Relaxed structures: K2PdF4

Biaxial strain was applied to K2PdF4 in the (001) plane. Positive strain is tensile. The atoms and the rest of the lattice relaxed, so that the only stress is the imposed one.

K2PdF4 (I4/mmm), relaxed in PBE (GPAW):
{"group": "I4/mmm", "cell": {"a": 4.387, "c": 13.044}, "sites": [["F", "4c", 0, 0.5, 0], ["F", "4e", 0, 0, 0.1614], ["K", "4e", 0, 0, 0.3605], ["Pd", "2a", 0, 0, 0]]}

K2PdF4 (I4/mmm), -1% biaxial strain in the (001) plane, relaxed in PBE (GPAW):
{"group": "I4/mmm", "cell": {"a": 4.343, "c": 13.147}, "sites": [["F", "4c", 0, 0.5, 0], ["F", "4e", 0, 0, 0.1614], ["K", "4e", 0, 0, 0.3594], ["Pd", "2a", 0, 0, 0]]}

K2PdF4 (I4/mmm), -2% biaxial strain in the (001) plane, relaxed in PBE (GPAW):
{"group": "I4/mmm", "cell": {"a": 4.299, "c": 13.261}, "sites": [["F", "4c", 0, 0.5, 0], ["F", "4e", 0, 0, 0.1616], ["K", "4e", 0, 0, 0.3583], ["Pd", "2a", 0, 0, 0]]}

K2PdF4 (I4/mmm), -3% biaxial strain in the (001) plane, relaxed in PBE (GPAW):
{"group": "I4/mmm", "cell": {"a": 4.255, "c": 13.387}, "sites": [["F", "4c", 0, 0.5, 0], ["F", "4e", 0, 0, 0.1618], ["K", "4e", 0, 0, 0.357], ["Pd", "2a", 0, 0, 0]]}

K2PdF4 (I4/mmm), -3% biaxial strain in the (001) plane, other dimensions held, relaxed in PBE (GPAW):
{"group": "I4/mmm", "cell": {"a": 4.255, "c": 13.043}, "sites": [["F", "4c", 0, 0.5, 0], ["F", "4e", 0, 0, 0.1636], ["K", "4e", 0, 0, 0.3582], ["Pd", "2a", 0, 0, 0]]}
